Crystal record: WFe2B4 (Immm)

This crystal was built from MoFe2B4 (Immm) by replacing Mo by W.

Method
We optimised the atoms and lattice with plane-wave PBEsol in VASP, keeping the symmetry. For comparison we relaxed it with the machine-learned potential PET-OMat-S.

Computing times, on virtual CPUs of a shared server
Method | k-points | One run
PBEsol (VASP) | 13×13×13 | 3.2 min on 6 CPUs
PET-OMat-S | n/a | under 1 s on 1 CPU
One run is the wall time to compute the 7-atom cell from scratch, at fixed geometry with those k-points, plus any analysis of its bands, orbitals and charges, which differs between methods.

The density of states is a broadened average over interpolated bands, and can be 20% or more from the value at the Fermi level itself. Bulk WFe2B4 was computed with parallel spins. At its relaxed geometry under PBEsol, the lower of two antiparallel starts ends within 15 meV per magnetic atom, so the true order is left open.

Structure
The crystal is orthorhombic (Immm). Its primitive cell in POSCAR format:
WFe2B4
1.0
-2.9614 0 0
0 3.0815 0
1.4807 -1.5407 -6.2432
B Fe W
4 2 1
Direct
0.0745 0.5745 0.149
0.9255 0.4255 0.851
0.6533 0.6533 0.3067
0.3467 0.3467 0.6933
0.1838 0.1838 0.3675
0.8162 0.8162 0.6325
0.5 0 0

Properties
Property | Method and value
Formation energy (eV/atom) | PBEsol gives −0.415, PET-OMat-S gives −0.338
Spin moment per atom (μB) | PBEsol gives 0.18
Volume per atom (Å³) | PBEsol gives 8.14, PET-OMat-S gives 8.32
Bulk modulus (GPa) | PET-OMat-S gives 294
Density of states at E_F (states/eV per atom) | PBEsol gives 0.50

It has no band gap in PBEsol, and the states at the Fermi level are mainly Fe d.

Stability
At 0 K, PET-OMat-S finds no imaginary vibration in a supercell of 28 atoms.